Relaxed structures: GaAlSb2

One point defect at a time was put into strained GaAlSb2: Ga vacancy; Al-on-Sb antisite (next to 1 Al and 3 Ga). The perfect cell has 32 atoms. Its lattice was held, and the atoms relaxed.

GaAlSb2 (Cm), under -1% of biaxial strain in the (11-20) plane, relaxed in PBEsol (VASP):
{"group": "Cm", "cell": {"a": 7.423, "b": 4.358, "c": 7.06, "beta": 90.0}, "sites": [["Al", "2a", 0.3331, 0, 0.0007], ["Ga", "2a", 0.0003, 0, 0.4998], ["Sb", "2a", 0.3355, 0, 0.6236], ["Sb", "2a", 0.4977, 0.5, 0.126]]}

A neutral Ga vacancy in GaAlSb2 (Cm), under -1% of biaxial strain in the (11-20) plane, 32-atom cell, relaxed in PBEsol (VASP):
31
Lattice="-7.0602 7.4231 0 -7.0602 -7.4231 0 7.0602 0 8.7159" pbc="T T T"
Al -7.142 -4.97 0
Sb -13.233 -0.028 0
Ga -10.602 0 0
Sb -5.757 -0.027 0
Sb -2.762 2.102 0
Al -7.014 2.342 0
Sb -9.698 2.5 0
Sb -2.787 -0.995 1.933
Ga -3.517 -3.58 2.141
Al -6.996 -1.183 2.081
Ga -3.515 3.631 2.1
Sb -6.178 -3.724 2.158
Sb -9.679 -1.264 2.156
Al -0.108 -1.238 2.169
Sb -6.181 3.701 2.152
Sb -2.674 -4.903 4.331
Ga -3.511 -0.027 4.336
Sb 0.881 -0.04 4.35
Sb -6.179 -0.04 4.366
Al -7.052 2.475 4.35
Sb -2.674 2.52 4.385
Al 0.008 2.475 4.366
Ga -3.511 7.396 4.38
Al -7.168 -1.238 6.547
Ga -3.515 -3.792 6.616
Sb 0.882 -3.724 6.558
Sb -2.618 -1.264 6.56
Al 0.064 -1.183 6.635
Sb 0.88 3.701 6.564
Ga -3.517 3.843 6.575
Sb 4.273 -0.995 6.783

A neutral Al-on-Sb antisite (next to 1 Al and 3 Ga) in GaAlSb2 (Cm), under -1% of biaxial strain in the (11-20) plane, 32-atom cell, relaxed in PBEsol (VASP):
32
Lattice="-7.0602 7.4231 0 -7.0602 -7.4231 0 7.0602 0 8.7159" pbc="T T T"
Al -7.063 -4.952 0.001
Sb -13.226 -0.026 0.017
Sb -9.733 2.505 0.033
Al -7.065 2.474 0.011
Ga -3.505 -0.073 0.133
Sb -6.155 -3.734 2.179
Ga -3.505 -3.562 2.179
Sb -9.72 -1.223 2.179
Al -7.056 -1.237 2.179
Al -2.629 -1.219 2.179
Al -0.078 -1.249 2.179
Sb -6.149 3.709 2.179
Ga -3.506 3.691 2.179
Ga -3.505 -0.073 4.225
Sb -2.673 -4.918 4.325
Sb 0.894 -0.026 4.341
Al -7.065 2.474 4.347
Sb -6.155 -0.011 4.365
Ga 3.526 0.004 4.366
Sb -2.669 2.452 4.372
Al -0.003 2.471 4.357
Ga -3.524 -3.702 6.53
Sb 0.892 -3.728 6.533
Al -7.066 -1.232 6.539
Sb -2.671 -1.197 6.502
Al -0.006 -1.232 6.535
Ga -3.524 3.721 6.544
Sb 0.892 3.695 6.541
Sb -2.671 6.226 6.572
Ga -3.534 0.004 8.707
Sb 0.905 -0.011 8.709
Sb 4.391 2.452 8.702
